Relaxed structures: CaLa5S8

In CaLa5S8, every Ca atom was replaced by Zn, Cd or Ba. Each began in the structure of CaLa5S8, and the atoms and the lattice relaxed within its symmetry.

CaLa5S8 (I-4), relaxed in r2SCAN+SOC (our DFT code):
{"group": "I-4", "cell": {"a": 8.726, "c": 8.756}, "sites": [["Ca", "2a", 0, 0, 0], ["La", "2d", 0, 0.5, 0.75], ["La", "8g", 0.1285, 0.7511, 0.3704], ["S", "8g", 0.0697, 0.68, 0.0481], ["S", "8g", 0.0761, 0.8232, 0.6936]]}

CaLa5S8 (I-4), relaxed in TM (VASP):
{"group": "I-4", "cell": {"a": 8.653, "c": 8.68}, "sites": [["Ca", "2a", 0, 0, 0], ["La", "2d", 0, 0.5, 0.75], ["La", "8g", 0.1267, 0.7507, 0.3712], ["S", "8g", 0.0724, 0.6777, 0.0464], ["S", "8g", 0.0774, 0.8253, 0.6969]]}

CaLa5S8 (I-4), relaxed in HSE06 (our DFT code):
{"group": "I-4", "cell": {"a": 8.694, "c": 8.7}, "sites": [["Ca", "2a", 0, 0, 0], ["La", "2d", 0, 0.5, 0.75], ["La", "8g", 0.1304, 0.7516, 0.3694], ["S", "8g", 0.0697, 0.6792, 0.0473], ["S", "8g", 0.0767, 0.8242, 0.6932]]}

ZnLa5S8 (I-4), unstable to distortion according to a learned potential, relaxed in PBEsol (our DFT code):
{"group": "I-4", "cell": {"a": 8.548, "c": 8.642}, "sites": [["La", "2d", 0, 0.5, 0.75], ["La", "8g", 0.1306, 0.7521, 0.3664], ["S", "8g", 0.0666, 0.6819, 0.042], ["S", "8g", 0.0811, 0.8207, 0.6867], ["Zn", "2a", 0, 0, 0]]}

ZnLa5S8 (I-4), unstable to distortion according to a learned potential, relaxed in r2SCAN+SOC (our DFT code):
{"group": "I-4", "cell": {"a": 8.705, "c": 8.787}, "sites": [["La", "2d", 0, 0.5, 0.75], ["La", "8g", 0.1325, 0.7515, 0.3663], ["S", "8g", 0.0644, 0.6841, 0.0453], ["S", "8g", 0.0788, 0.8173, 0.6828], ["Zn", "2a", 0, 0, 0]]}

CdLa5S8 (I-4), unstable to distortion according to a learned potential, relaxed in PBEsol (our DFT code):
{"group": "I-4", "cell": {"a": 8.589, "c": 8.634}, "sites": [["Cd", "2a", 0, 0, 0], ["La", "2d", 0, 0.5, 0.75], ["La", "8g", 0.1308, 0.7532, 0.3656], ["S", "8g", 0.0674, 0.6769, 0.043], ["S", "8g", 0.0814, 0.8209, 0.6874]]}

CdLa5S8 (I-4), unstable to distortion according to a learned potential, relaxed in r2SCAN+SOC (our DFT code):
{"group": "I-4", "cell": {"a": 8.75, "c": 8.767}, "sites": [["Cd", "2a", 0, 0, 0], ["La", "2d", 0, 0.5, 0.75], ["La", "8g", 0.1327, 0.7525, 0.3658], ["S", "8g", 0.0656, 0.6791, 0.0463], ["S", "8g", 0.0788, 0.8178, 0.6841]]}

BaLa5S8 (I-4), relaxed in PBEsol (our DFT code):
{"group": "I-4", "cell": {"a": 8.72, "c": 8.675}, "sites": [["Ba", "2a", 0, 0, 0], ["La", "2d", 0, 0.5, 0.75], ["La", "8g", 0.127, 0.7497, 0.3721], ["S", "8g", 0.0776, 0.822, 0.6931], ["S", "8g", 0.0786, 0.6637, 0.0497]]}

BaLa5S8 (I-4), relaxed in r2SCAN+SOC (our DFT code):
{"group": "I-4", "cell": {"a": 8.878, "c": 8.815}, "sites": [["Ba", "2a", 0, 0, 0], ["La", "2d", 0, 0.5, 0.75], ["La", "8g", 0.127, 0.749, 0.3727], ["S", "8g", 0.0741, 0.8195, 0.6911], ["S", "8g", 0.077, 0.6658, 0.0528]]}

BaLa5S8 (I-4), relaxed in TM (VASP):
{"group": "I-4", "cell": {"a": 8.799, "c": 8.747}, "sites": [["Ba", "2a", 0, 0, 0], ["La", "2d", 0, 0.5, 0.75], ["La", "8g", 0.1271, 0.7495, 0.3723], ["S", "8g", 0.0767, 0.8217, 0.6926], ["S", "8g", 0.0783, 0.6644, 0.0503]]}

BaLa5S8 (I-4), relaxed in HSE06 (our DFT code):
{"group": "I-4", "cell": {"a": 8.833, "c": 8.769}, "sites": [["Ba", "2a", 0, 0, 0], ["La", "2d", 0, 0.5, 0.75], ["La", "8g", 0.1276, 0.7491, 0.3723], ["S", "8g", 0.0748, 0.8203, 0.6911], ["S", "8g", 0.0774, 0.6654, 0.0519]]}
